TiPtGe2 (Pmn21)

The starting structure is that of PtSi (Pnma), with Si replaced by Ge and half of the Pt replaced by Ti in one ordered arrangement.

Method
The geometry is from PBEsol (Quantum ESPRESSO, 45 Ry cutoff) under symmetry constraints. Values from the machine-learned potential PET-MAD-S 1.6 follow a separate relaxation.

Computing times, on virtual CPUs of a shared server
Method | k-points | One run
PBEsol (Quantum ESPRESSO) | 10×7×6 | 2.7 min on 8 CPUs
r2SCAN (GPAW) | 10×7×6 | not given
PET-MAD-S 1.6 | n/a | under 1 s on 1 CPU
One run is the wall time to compute the 8-atom cell from scratch, at fixed geometry with those k-points, plus any analysis of its bands, orbitals and charges, which differs between methods.

The density of states is a broadened average over interpolated bands, and can be 20% or more from the value at the Fermi level itself.

Structure
{"space_group": "Pmn21 (No. 31)", "abc_angstrom": [3.692, 5.608, 6.261], "angles": [90, 90, 90], "sites": [["Ti", "2a", 0, 0.7756, 0.8204], ["Ge", "2a", 0, 0.9005, 0.4208], ["Ge", "2a", 0, 0.4228, 0.0808], ["Pt", "2a", 0, 0.26, 0.678]]}

Properties
Formation energy (eV/atom): PBEsol gives −0.546, PET-MAD-S 1.6 gives −0.484
Volume per atom (Å³): PBEsol gives 16.21, PET-MAD-S 1.6 gives 16.72
Bulk modulus (GPa): PET-MAD-S 1.6 gives 122
Density of states at E_F (states/eV per atom): PBEsol gives 0.41

It has no band gap in PBEsol.

Stability
At 0 K, PET-MAD-S 1.6 finds no imaginary vibration in a supercell of 64 atoms.